Relaxed structures: PdTa2S4Se2

Biaxial strain was applied to a sheet of PdTa2S4Se2 in its plane. Positive strain is tensile. Only the atoms relaxed in the strained cells.

A sheet of PdTa2S4Se2, relaxed in PBE (GPAW):
9
Lattice="3.3107 0 0 -1.6553 9.3407 0 0 0 16.6095" pbc="T T F"
S 1.655 7.847 6.479
Se 1.655 4.784 6.899
S 0 1.99 7.032
Ta 0 6.614 7.867
Pd 0 0 8.305
Ta 1.655 2.727 8.742
S 1.655 7.351 9.578
Se 0 4.557 9.711
S 0 1.494 10.13

A sheet of PdTa2S4Se2, +0.5% biaxial strain in its plane, relaxed in PBE (GPAW):
9
Lattice="3.3275 0 0 -1.6637 9.387 0 0 0 16.6095" pbc="T T F"
S 1.664 7.879 6.489
Se 1.664 4.814 6.905
S 0 1.997 7.034
Ta 0 6.644 7.871
Pd 0 0 8.305
Ta 1.664 2.743 8.738
S 1.664 7.39 9.575
Se 0 4.573 9.704
S 0 1.508 10.121

A sheet of PdTa2S4Se2, +1% biaxial strain in its plane, relaxed in PBE (GPAW):
9
Lattice="3.344 0 0 -1.672 9.4337 0 0 0 16.6095" pbc="T T F"
S 1.672 7.911 6.498
Se 1.672 4.845 6.912
S 0 2.004 7.036
Ta 0 6.675 7.876
Pd 0 0 8.305
Ta 1.672 2.758 8.734
S 1.672 7.43 9.574
Se 0 4.588 9.698
S 0 1.522 10.111

A sheet of PdTa2S4Se2, +2% biaxial strain in its plane, relaxed in PBE (GPAW):
9
Lattice="3.3771 0 0 -1.6886 9.5271 0 0 0 16.6095" pbc="T T F"
S 1.689 7.976 6.517
Se 1.689 4.908 6.924
S 0 2.018 7.039
Ta 0 6.738 7.884
Pd 0 0 8.305
Ta 1.689 2.789 8.725
S 1.689 7.509 9.57
Se 0 4.619 9.685
S 0 1.551 10.092
